Hexagonal Li8CoS6 from first principles

This crystal was derived from Li8CoO6 (P63cm) by replacing O by S.

We optimised the atoms and lattice with plane-wave PBE in VASP, keeping the symmetry.

Computing times, on virtual CPUs of a shared server
Method | k-points | One run
PBE (VASP) | 6×6×3 | 3.5 min on 16 CPUs
One run is the wall time to compute the 30-atom cell from scratch, at fixed geometry with those k-points, plus any analysis of its bands, orbitals and charges, which differs between methods.

The density of states is a broadened average over interpolated bands, and can be 20% or more from the value at the Fermi level itself. The formation energy's elemental references include the S8 molecule. Bulk Li8CoS6 was computed with parallel spins. At its relaxed geometry under PBE, one antiparallel start ends within 15 meV per magnetic atom, so the true order is left open.

Hexagonal, P63cm (No. 185), with a = 6.794 Å, c = 13.357 Å
Li 6c (0, 0.3146, 0.2659), 6c (0, 0.6328, 0.1295), 4b (1/3, 2/3, 0.4020)
S 6c (0, 0.3052, 0.4499), 4b (1/3, 2/3, 0.2163), 2a (0, 0, 0.1696)
Co 2a (0, 0, 0)

Property | PBE
Formation energy (eV/atom) | −1.025
Spin moment per atom (μB) | 0.29
Volume per atom (Å³) | 17.80
Density of states within 0.4 eV of E_F (states/eV per atom) | 0.39

It has no band gap in PBE, and the states at the Fermi level are mainly Co d and S p.